Relaxed structures: NiSi

Films of NiSi with (001) faces were cut to different thicknesses. Each has the bulk's composition, and bare surfaces. The in-plane lattice was held at the bulk's, and all atoms relaxed.

The (001) surface of NiSi (Pnma), 14.1 Å film, relaxed in PBE (VASP):
20
Lattice="5.1997 0 0 0 3.3346 0 0 0 26.1745" pbc="T T F"
Si 4.218 2.501 6.679
Ni 2.702 0.834 7.173
Ni 0.049 0.834 7.816
Si 1.654 2.501 8.342
Si 3.551 0.834 9.333
Ni 5.164 2.501 9.927
Ni 2.55 2.501 10.607
Si 0.926 0.834 11.218
Si 4.258 2.501 12.138
Ni 2.634 0.834 12.742
Ni 0.034 0.834 13.432
Si 1.659 2.501 14.037
Si 3.526 0.834 14.956
Ni 5.15 2.501 15.568
Ni 2.564 2.501 16.247
Si 0.951 0.834 16.842
Si 4.254 2.501 17.833
Ni 2.649 0.834 18.359
Ni 0.102 0.834 19.001
Si 1.618 2.501 19.495
